Relaxed structures: Cd3ZnO4

The Cd and Zn atoms of Cd3ZnO4 were arranged in different patterns on the sites that they share. All patterns used one cell of 16 atoms with 8 of these sites, and the atoms and the lattice relaxed.

Cd3ZnO4 (P-1), C2/m order, relaxed in PBE:
{"group": "P-1", "cell": {"a": 3.288, "b": 5.714, "c": 5.728, "alpha": 99.7, "beta": 90.01, "gamma": 106.71}, "sites": [["Cd", "1d", 0.5, 0, 0], ["Cd", "2i", 0.2477, 0.4953, 0.2532], ["O", "2i", 0.1223, 0.2446, 0.8561], ["O", "2i", 0.386, 0.7725, 0.6152], ["Zn", "1b", 0, 0, 0.5]]}

Cd3ZnO4 (P1), relaxed in PBE (doubtful: the cells may differ in a second way, such as a distortion that only some of them made, so their differences needn't come from the stated change):
16
Lattice="5.5367 1.6148 -0.0058 -0.0719 6.6986 0.0318 -1.0598 3.3874 5.6565" pbc="T T T"
Cd 5.489 3.34 0.033
O 3.915 8.294 0.729
O 4.163 4.95 1.103
Cd 2.514 3.35 1.43
Cd 2.48 6.631 1.439
O 0.969 5.011 2.121
O 0.974 8.272 2.076
Zn -0.483 3.65 2.866
Cd 4.892 8.394 2.867
O 3.627 6.57 3.585
O 3.147 9.705 3.723
Zn 1.639 8.48 4.075
Cd 1.99 5.04 4.231
O 0.368 3.299 4.684
O 0.637 6.925 4.879
Cd 4.382 10.01 5.646
